Computed properties of TaNbV2P4 (Cm)

TaNbV2P4 was modelled from TaNb3P4 (Cm; itself made from NbP by substitution) by replacing 66.7% of the Nb by V in an ordered pattern.

We optimised the atoms and lattice with plane-wave PBEsol in VASP, keeping the symmetry. For comparison we relaxed it with the machine-learned potential SevenNet-l3i5.

Computing times, on virtual CPUs of a shared server
Method | k-points | One run
PBEsol (VASP) | 12×12×6 | 3.4 min on 8 CPUs
SevenNet-l3i5 | n/a | under 1 s on 1 CPU
One run is the wall time to compute the 8-atom cell from scratch, at fixed geometry with those k-points, plus any analysis of its bands, orbitals and charges, which differs between methods.

The density of states is a broadened average over interpolated bands, and can be 20% or more from the value at the Fermi level itself. The formation energy's elemental references include orthorhombic P.

The crystal is monoclinic (Cm). Its primitive cell in fractional coordinates:
a, b, c = 3.24, 5.909, 6.458 Å; α, β, γ = 105.67°, 90°, 105.91°
P 0.9113 0.8227 0.9701
P 0.6669 0.3338 0.0791
P 0.9245 0.8489 0.4471
P 0.6688 0.3375 0.5894
Nb 0.497 0.994 0.7516
V 0.2476 0.4952 0.8758
V 0.5016 0.0032 0.2479
Ta 0.2518 0.5037 0.3736

Formation energy (eV/atom): PBEsol gives −0.957, SevenNet-l3i5 gives −0.833
Volume per atom (Å³): PBEsol gives 14.27, SevenNet-l3i5 gives 14.94
Bulk modulus (GPa): SevenNet-l3i5 gives 166
Density of states within 0.4 eV of E_F (states/eV per atom): PBEsol gives 0.32

It has no band gap in PBEsol, and the states at the Fermi level are mainly V d.

At 0 K, SevenNet-l3i5 finds no imaginary vibration in a supercell of 16 atoms. Its PBEsol energy of mixing from TaNb3P4 and TaV3P4 in the Cm structure is +23 meV/atom.